Ba4TiSnO8 (C2/m)

Ba4TiSnO8 was modelled from Ba4ZrSnO8 (C2/m; itself made from Ba2SnO4 by substitution) by replacing Zr by Ti.

LDA: plane-wave DFT (VASP), gave the structure
SevenNet-0: machine-learned potential, relaxed for itself

Computing times, on virtual CPUs of a shared server
Method | k-points | One run
LDA (VASP) | 7×7×3 | 3.9 min on 4 CPUs
SevenNet-0 | n/a | under 1 s on 1 CPU
One run is the wall time to compute the 14-atom cell from scratch, at fixed geometry with those k-points, plus any analysis of its bands, orbitals and charges, which differs between methods.

The crystal is monoclinic (C2/m). Its primitive cell in extended XYZ format, in Å:
14
Lattice="6.8882 -2.0241 0.0328 6.8882 2.0241 0.0328 -2.3982 0 7.6998" pbc="T T T"
O 10.62 0 3.29
O 1.884 0 0.572
O 6.888 0 0.033
O -0.569 0 1.861
O 9.494 0 7.194
O 0.758 0 4.476
O 5.689 0 3.883
O 11.947 0 5.905
Ti 0 0 0
Sn -1.199 0 3.85
Ba 8.137 0 2.49
Ba 4.477 0 1.349
Ba 6.901 0 6.417
Ba 3.241 0 5.276

Ti has 6 O at 1.95 to 2.02 Å; Sn has 6 O at 2.02 to 2.09 Å.

Method | Band gap (eV) | Formation energy (eV/atom) | Volume per atom (Å³) | Bulk modulus (GPa)
LDA | 2.84 | −3.048 | 15.36 | n/a
SevenNet-0 | n/a | −2.701 | 16.44 | 94

In LDA the gap is indirect; the valence edge is mainly O p; the conduction edge is mainly Ti d.

At 0 K, SevenNet-0 finds it unstable, with imaginary vibration at the zone centre (down to 225i cm⁻¹).